Relaxed structures: Ta3Si3C5

Biaxial strain was applied to Ta3Si3C5 in the (001) plane. Positive strain is tensile. Indices refer to the conventional cell of the ordered crystal (Cm). The atoms and the rest of the lattice relaxed, so that the only stress is the imposed one.

Ta3Si3C5 (Cm), +1% biaxial strain in the (001) plane, relaxed in PBEsol (VASP):
{"group": "Cm", "cell": {"a": 4.581, "b": 10.12, "c": 5.483, "beta": 112.88}, "sites": [["C", "2a", 0.0631, 0.5, 0.5214], ["C", "4b", 0.0331, 0.2036, 0.5339], ["C", "4b", 0.0732, 0.3504, 0.0199], ["Si", "2a", 0.1999, 0.5, 0.2302], ["Si", "4b", 0.2406, 0.3411, 0.7408], ["Ta", "2a", 0.1747, 0, 0.7113], ["Ta", "4b", 0.1843, 0.152, 0.224]]}

Ta3Si3C5 (Cm), +2% biaxial strain in the (001) plane, relaxed in PBEsol (VASP):
{"group": "Cm", "cell": {"a": 4.626, "b": 10.22, "c": 5.459, "beta": 113.0}, "sites": [["C", "2a", 0.0625, 0.5, 0.5204], ["C", "4b", 0.0323, 0.2029, 0.5347], ["C", "4b", 0.0743, 0.3508, 0.0199], ["Si", "2a", 0.1999, 0.5, 0.2291], ["Si", "4b", 0.24, 0.3409, 0.7385], ["Ta", "2a", 0.1751, 0, 0.7133], ["Ta", "4b", 0.1846, 0.1529, 0.2255]]}

Ta3Si3C5 (Cm), +3% biaxial strain in the (001) plane, relaxed in PBEsol (VASP):
{"group": "Cm", "cell": {"a": 4.671, "b": 10.32, "c": 5.431, "beta": 113.09}, "sites": [["C", "2a", 0.0615, 0.5, 0.5192], ["C", "4b", 0.031, 0.2022, 0.5356], ["C", "4b", 0.0756, 0.3512, 0.0198], ["Si", "2a", 0.1999, 0.5, 0.228], ["Si", "4b", 0.2396, 0.3407, 0.7361], ["Ta", "2a", 0.1762, 0, 0.7154], ["Ta", "4b", 0.185, 0.1539, 0.2272]]}

Ta3Si3C5 (Cm), +3% biaxial strain in the (001) plane, other dimensions held, relaxed in PBEsol (VASP):
{"group": "Cm", "cell": {"a": 4.672, "b": 10.32, "c": 5.53, "beta": 113.35}, "sites": [["C", "2a", 0.0635, 0.5, 0.5193], ["C", "4b", 0.0354, 0.2037, 0.5348], ["C", "4b", 0.0768, 0.351, 0.021], ["Si", "2a", 0.1978, 0.5, 0.228], ["Si", "4b", 0.238, 0.3418, 0.7389], ["Ta", "2a", 0.1717, 0, 0.7109], ["Ta", "4b", 0.1833, 0.154, 0.2262]]}
